Crystal record: Ag5BiMnO6 (P-31c)

The starting structure is that of Ag5HgSbO6 (P-31c), with Hg replaced by Mn, and Sb replaced by Bi.

VASP relaxed the atoms and the lattice in PBE+U, with PBE PAW potentials (O, Mn_pv, Ag, Bi), a 520 eV cutoff, Gaussian smearing of 0.05 eV, U = 3.9 eV on Mn d and 5×5×2 k-points along the computed cell's own vectors. r2SCAN was run once at that geometry, with no U, from the same starting spins. The spins are collinear and spin–orbit coupling is left out, so no moment has an orbital part. An atom's moment is the part within a sphere round it, so the atoms' moments needn't add up to the cell's. In a test, such moments on V to Ni lay typically 0.2 to 0.4 μB from measured ordered moments. In a test, a search of spin orders like the one below ended with antiparallel spins for three in four known antiferromagnets, and with parallel ones for seven in eight ferromagnets.

Computing times, on virtual CPUs of a shared server
Method | k-points | Work | Runs | Total CPU time
PBE+U (VASP) | 5×5×2 | 1 cell of 26 atoms, relaxed | 5 | 1.9 h
r2SCAN (VASP) | 5×5×2 | 1 cell of 26 atoms, fixed geometry | 1 | 55 min
A total includes any relaxation, mostly from another method's geometry, and further runs for band edges, spin states, other properties or references, whose cells and meshes can differ.

The PBE+U formation energy is against the pure elements, each relaxed by the same method but with no U on Mn. It includes the fitted corrections of Wang et al. (2021) that the Materials Project uses: −0.687 eV for each O and −1.668 eV for each Mn. In a test on known compounds, such values lay typically 0.05 eV per atom from measured enthalpies, and over 0.18 in one case of ten. It doesn't show whether the crystal is stable against other compounds.

The crystal is trigonal (P-31c). Its 26-atom cell in fractional coordinates:
a, b, c = 5.907, 5.907, 12.456 Å; α, β, γ = 90°, 90°, 120°
O 0.6461 0.5992 0.8411
O 0.9531 0.3539 0.8411
O 0.4008 0.0469 0.8411
O 0.0469 0.4008 0.3411
O 0.3539 0.9531 0.3411
O 0.5992 0.6461 0.3411
O 0.3539 0.4008 0.1589
O 0.0469 0.6461 0.1589
O 0.5992 0.9531 0.1589
O 0.9531 0.5992 0.6589
O 0.6461 0.0469 0.6589
O 0.4008 0.3539 0.6589
Mn 0.6667 0.3333 0.75
Mn 0.3333 0.6667 0.25
Ag 0 0 0.8799
Ag 0 0 0.3799
Ag 0 0 0.1201
Ag 0 0 0.6201
Ag 0.5 0.5 0
Ag 0 0.5 0
Ag 0.5 0 0
Ag 0 0.5 0.5
Ag 0.5 0 0.5
Ag 0.5 0.5 0.5
Bi 0.3333 0.6667 0.75
Bi 0.6667 0.3333 0.25

Spin moments in μB, in the same order of atoms:
PBE+U: −0.08 −0.08 −0.08 0.08 0.08 0.08 0.08 0.08 0.08 −0.08 −0.08 −0.08 3.45 −3.45 −0.02 0.02 0.02 −0.02 0.00 0.00 0.00 0.00 0.00 0.00 0.02 −0.02
r2SCAN: −0.04 −0.04 −0.04 0.04 0.04 0.04 0.04 0.04 0.04 −0.04 −0.04 −0.04 3.07 −3.07 0.00 0.00 0.00 0.00 0.00 0.00 0.00 0.00 0.00 0.00 0.02 −0.02

Net spin moment of the 26-atom cell: PBE+U gives 0.00 μB, r2SCAN gives 0.00 μB
Formation energy: PBE+U gives −0.938 eV/atom
Volume: PBE+U gives 14.48 Å³ per atom

In PBE+U the state given has antiparallel spins that cancel, and a gap at the computed k-points. Its spins started with sizes of 5 μB on Mn. The crystal was first relaxed from a start with parallel spins, and one other pattern of signs was then tried at that geometry. That lay 10 meV per atom of Mn below the first state, so it was relaxed in its turn and is the one given. The first had parallel spins, with a net moment of 6.00 μB for this cell. An order that wasn't tried may lie lower. The relaxation kept the symmetry of the atoms and their starting spins. Any distortions of under 0.02 Å were then averaged out.